Relaxed structures: BaNdMn2O5

In BaNdMn2O5, every Mn atom was replaced by V or Cu. Each began in the structure of BaNdMn2O5, and the atoms and the lattice relaxed within its symmetry.

BaNdMn2O5 (P4/mmm), spin-polarized, relaxed in PBEsol (VASP):
{"group": "P4/mmm", "cell": {"a": 3.898, "c": 7.458}, "sites": [["Ba", "1a", 0, 0, 0], ["Mn", "2h", 0.5, 0.5, 0.2683], ["Nd", "1b", 0, 0, 0.5], ["O", "1c", 0.5, 0.5, 0], ["O", "4i", 0, 0.5, 0.2972]]}

BaNdMn2O5 (P4/mmm), spin-polarized, relaxed in r2SCAN (VASP):
{"group": "P4/mmm", "cell": {"a": 3.965, "c": 7.711}, "sites": [["Ba", "1a", 0, 0, 0], ["Mn", "2h", 0.5, 0.5, 0.2621], ["Nd", "1b", 0, 0, 0.5], ["O", "1c", 0.5, 0.5, 0], ["O", "4i", 0, 0.5, 0.3058]]}

BaNdV2O5 (P4/mmm), spin-polarized, relaxed in PBEsol (VASP):
{"group": "P4/mmm", "cell": {"a": 3.871, "c": 7.312}, "sites": [["Ba", "1a", 0, 0, 0], ["Nd", "1b", 0, 0, 0.5], ["O", "1c", 0.5, 0.5, 0], ["O", "4i", 0, 0.5, 0.286], ["V", "2h", 0.5, 0.5, 0.272]]}

BaNdV2O5 (P4/mmm), spin-polarized, relaxed in r2SCAN (VASP) (doubtful):
{"group": "P4/mmm", "cell": {"a": 3.951, "c": 7.531}, "sites": [["Ba", "1a", 0, 0, 0], ["Nd", "1b", 0, 0, 0.5], ["O", "1c", 0.5, 0.5, 0], ["O", "4i", 0, 0.5, 0.294], ["V", "2h", 0.5, 0.5, 0.2647]]}
